Crystal record: AuAg2NiIn (R3m)

AuAg2NiIn was built from AuAg2CuIn (R3m; itself made from Ag4In by substitution) by replacing Cu by Ni.

Structure relaxed by r2SCAN in the program VASP. Relaxed separately: PBEsol (VASP) and the machine-learned potential SevenNet-l3i5.

Computing times, on virtual CPUs of a shared Intel Xeon server
Method | k-points | One run
r2SCAN (VASP) | 14×14×14 | 4.2 min on 8 CPUs
PBEsol (VASP) | 14×14×14 | 2.7 min on 2 CPUs
SevenNet-l3i5 | n/a | under 1 s on 1 CPU
One run is the wall time to compute the 5-atom cell from scratch, at fixed geometry with those k-points, plus any analysis of its bands, orbitals and charges, which differs between methods.

A machine-learned potential finds that this structure, once disturbed, distorts and gains at least 80 meV per atom. The properties listed below are for a state with no moment on Ni. The density of states is a broadened average over interpolated bands, and can be 20% or more from the value at the Fermi level itself.

The crystal is trigonal (R3m). Its primitive cell in extended XYZ format, in Å:
5
Lattice="-2.9826 0 0 1.4913 -2.583 0 1.4913 0.861 11.055" pbc="T T T"
Ni -1.491 -0.861 2.209
Ag 0 -1.722 4.234
Ag 0 0 6.54
In 0 0 0.245
Au 1.491 -0.861 8.882

Method | Formation energy (eV/atom) | Volume per atom (Å³) | Bulk modulus (GPa) | Density of states at E_F (states/eV per atom)
r2SCAN | 0.104 | 17.03 | n/a | 0.40
PBEsol | 0.094 | 16.49 | n/a | 0.43
SevenNet-l3i5 | 0.076 | 17.68 | 105 | n/a

It has no band gap in r2SCAN.

At 0 K, SevenNet-l3i5 finds it unstable, with imaginary vibration in a supercell of 80 atoms (down to 64i cm⁻¹). In r2SCAN it is unstable against its elements.